Relaxed structures: In2Al2As2SbP

Biaxial strain was applied to In2Al2As2SbP in the (100) plane. Positive strain is tensile. Indices refer to the conventional cell of the ordered crystal (Pm). The atoms and the rest of the lattice relaxed, so that the only stress is the imposed one.

In2Al2As2SbP (Pm), -2% biaxial strain in the (100) plane, relaxed in PBE (VASP):
{"group": "Pm", "cell": {"a": 6.131, "b": 4.166, "c": 8.34, "beta": 90.31}, "sites": [["Al", "1a", 0.7837, 0, 0.8882], ["Al", "1b", 0.2288, 0.5, 0.1285], ["As", "1a", 0.9816, 0, 0.6298], ["As", "1b", 0.4788, 0.5, 0.3588], ["In", "1a", 0.744, 0, 0.3598], ["In", "1b", 0.2462, 0.5, 0.6226], ["P", "1a", 0.018, 0, 0.1197], ["Sb", "1b", 0.5188, 0.5, 0.8926]]}

In2Al2As2SbP (Pm), -1% biaxial strain in the (100) plane, relaxed in PBE (VASP):
{"group": "Pm", "cell": {"a": 6.072, "b": 4.208, "c": 8.425, "beta": 90.31}, "sites": [["Al", "1a", 0.7838, 0, 0.8883], ["Al", "1b", 0.229, 0.5, 0.1287], ["As", "1a", 0.9814, 0, 0.63], ["As", "1b", 0.4788, 0.5, 0.359], ["In", "1a", 0.7441, 0, 0.3599], ["In", "1b", 0.2459, 0.5, 0.6224], ["P", "1a", 0.0182, 0, 0.1196], ["Sb", "1b", 0.5188, 0.5, 0.8922]]}

In2Al2As2SbP (Pm), +1% biaxial strain in the (100) plane, relaxed in PBE (VASP):
{"group": "Pm", "cell": {"a": 5.952, "b": 4.293, "c": 8.595, "beta": 90.31}, "sites": [["Al", "1a", 0.7842, 0, 0.8885], ["Al", "1b", 0.2295, 0.5, 0.129], ["As", "1a", 0.9808, 0, 0.6304], ["As", "1b", 0.4787, 0.5, 0.3595], ["In", "1a", 0.7441, 0, 0.3599], ["In", "1b", 0.245, 0.5, 0.622], ["P", "1a", 0.0189, 0, 0.1194], ["Sb", "1b", 0.5189, 0.5, 0.8914]]}

In2Al2As2SbP (Pm), +2% biaxial strain in the (100) plane, relaxed in PBE (VASP):
{"group": "Pm", "cell": {"a": 5.89, "b": 4.336, "c": 8.68, "beta": 90.31}, "sites": [["Al", "1a", 0.7844, 0, 0.8886], ["Al", "1b", 0.2298, 0.5, 0.1292], ["As", "1a", 0.9804, 0, 0.6306], ["As", "1b", 0.4786, 0.5, 0.3597], ["In", "1a", 0.744, 0, 0.3598], ["In", "1b", 0.2445, 0.5, 0.6218], ["P", "1a", 0.0193, 0, 0.1193], ["Sb", "1b", 0.519, 0.5, 0.8911]]}

In2Al2As2SbP (Pm), +2% biaxial strain in the (100) plane, other dimensions held, relaxed in PBE (VASP):
{"group": "Pm", "cell": {"a": 6.012, "b": 4.336, "c": 8.68, "beta": 90.31}, "sites": [["Al", "1a", 0.7839, 0, 0.8887], ["Al", "1b", 0.2306, 0.5, 0.1289], ["As", "1a", 0.9813, 0, 0.6307], ["As", "1b", 0.4786, 0.5, 0.3596], ["In", "1a", 0.7438, 0, 0.3601], ["In", "1b", 0.2445, 0.5, 0.6218], ["P", "1a", 0.0184, 0, 0.1192], ["Sb", "1b", 0.519, 0.5, 0.891]]}
